Relaxed structures: W3Ag

One point defect at a time was put into W3Ag: Ag vacancy; W vacancy (site 2 of 2); Ag-on-W antisite (site 2 of 2). The perfect cell has 24 atoms. Its lattice was held, and the atoms relaxed.

A neutral Ag vacancy in W3Ag (P2/m), 24-atom cell, relaxed in PBE (VASP):
{"group": "C2/m", "cell": {"a": 13.029, "b": 9.102, "c": 8.102, "beta": 124.74}, "sites": [["Ag", "2c", 0, 0, 0.5], ["Ag", "4i", 0.0007, 0.5, 0.1937], ["Ag", "4i", 0.0054, 0, 0.8407], ["W", "4i", 0.2421, 0.5, 0.8213], ["W", "4i", 0.2439, 0, 0.498], ["W", "4i", 0.2473, 0.5, 0.1626], ["W", "8j", 0.1264, 0.2579, 0.503], ["W", "8j", 0.13, 0.2524, 0.1721], ["W", "8j", 0.1309, 0.2481, 0.8378]]}

A neutral W vacancy (site 2 of 2) in W3Ag (P2/m), 24-atom cell, relaxed in PBE (VASP):
23
Lattice="-3.6545 4.5511 5.3932 -3.6545 -4.5511 5.3932 8.1017 0 -0.0876" pbc="T T T"
W 2.637 0.01 0.004
Ag 1.028 0.285 2.54
Ag 3.69 0.065 2.622
Ag -1.691 0.016 2.698
W 2.668 -2.276 4.017
W 5.252 2.276 4.029
W -2.749 -2.276 4.105
W -0.037 -2.276 4.074
W 2.566 2.276 4.125
W -0.196 2.276 4.169
W 1.665 0.008 5.33
W 4.386 0.012 5.313
W 1.665 4.543 5.33
W 4.386 4.539 5.313
W -1.017 -0.01 5.398
W 3.556 -2.276 6.524
W 0.916 -2.276 6.567
W 3.475 2.276 6.596
W -1.941 2.276 6.731
W 0.798 2.276 6.72
Ag -2.627 -0.285 7.933
Ag 0.035 -0.065 8.015
Ag -5.345 -0.016 8.091

A neutral Ag-on-W antisite (site 2 of 2) in W3Ag (P2/m), 24-atom cell, relaxed in PBE (VASP):
24
Lattice="-3.6545 4.5511 5.3932 -3.6545 -4.5511 5.3932 8.1017 0 -0.0876" pbc="T T T"
Ag 3.616 0.039 2.625
Ag -1.777 0 2.692
Ag 0.918 -0.003 2.657
W 2.637 -2.276 4.006
W 5.294 -2.276 3.953
W -0.133 2.276 4.043
W 5.296 2.276 3.994
W -0.084 -2.276 4.107
W 2.634 2.276 4.133
W 1.726 0.016 5.336
W 4.436 0.005 5.31
W -0.943 0.064 5.346
W -0.943 4.487 5.346
W 1.726 4.535 5.336
W 4.436 4.546 5.31
W 3.463 -2.276 6.524
W 0.921 -2.276 6.591
W 3.554 2.276 6.623
W -1.84 2.276 6.661
W 0.865 2.276 6.694
Ag -1.881 -2.276 6.767
Ag -0.038 -0.039 8.018
Ag -5.431 0 8.085
Ag -2.736 0.003 8.05
